Relaxed structures: CrFeO3

In CrFeO3, one Cr atom in 8 was replaced by Ti or Mn. All runs used one cell of 40 atoms, in which the atoms and the lattice relaxed.

Ti substituting for Cr in CrFeO3 (R32), 1 in 8, spin-polarized, relaxed in PBEsol (Quantum ESPRESSO):
{"group": "R3", "cell": {"a": 9.904, "c": 13.553}, "sites": [["Cr", "3a", 0, 0, 0.5998], ["Cr", "9b", 0.003, 0.5002, 0.5961], ["Cr", "9b", 0.1667, 0.8328, 0.7353], ["Fe", "3a", 0, 0, 0.1031], ["Fe", "3a", 0, 0, 0.8992], ["Fe", "9b", 0.1672, 0.3354, 0.4375], ["Fe", "9b", 0.1676, 0.3373, 0.2304], ["O", "9b", 0.0024, 0.1518, 0.501], ["O", "9b", 0.005, 0.8318, 0.3334], ["O", "9b", 0.0081, 0.3334, 0.3334], ["O", "9b", 0.0153, 0.1807, 0.8335], ["O", "9b", 0.0154, 0.681, 0.8334], ["O", "9b", 0.159, 0.1588, 0], ["O", "9b", 0.1659, 0.4848, 0.8339], ["O", "9b", 0.1662, 0.6749, 0.3339], ["Ti", "3a", 0, 0, 0.3925]]}

Mn substituting for Cr in CrFeO3 (R32), 1 in 8, spin-polarized, relaxed in PBEsol (Quantum ESPRESSO):
{"group": "R3", "cell": {"a": 9.873, "c": 13.509}, "sites": [["Cr", "3a", 0, 0, 0.5981], ["Cr", "9b", 0.1665, 0.8328, 0.9309], ["Cr", "9b", 0.1667, 0.3335, 0.7351], ["Fe", "3a", 0, 0, 0.1031], ["Fe", "3a", 0, 0, 0.8976], ["Fe", "9b", 0.1665, 0.3338, 0.4368], ["Fe", "9b", 0.1667, 0.8332, 0.2312], ["Mn", "3a", 0, 0, 0.4006], ["O", "9b", 0.0001, 0.341, 0.9998], ["O", "9b", 0.0002, 0.8409, 0], ["O", "9b", 0.0003, 0.652, 0.4999], ["O", "9b", 0.0069, 0.8347, 0.3332], ["O", "9b", 0.0151, 0.1815, 0.8335], ["O", "9b", 0.1511, 0.0005, 0.4998], ["O", "9b", 0.1662, 0.485, 0.8334], ["O", "9b", 0.1666, 0.6749, 0.3332]]}
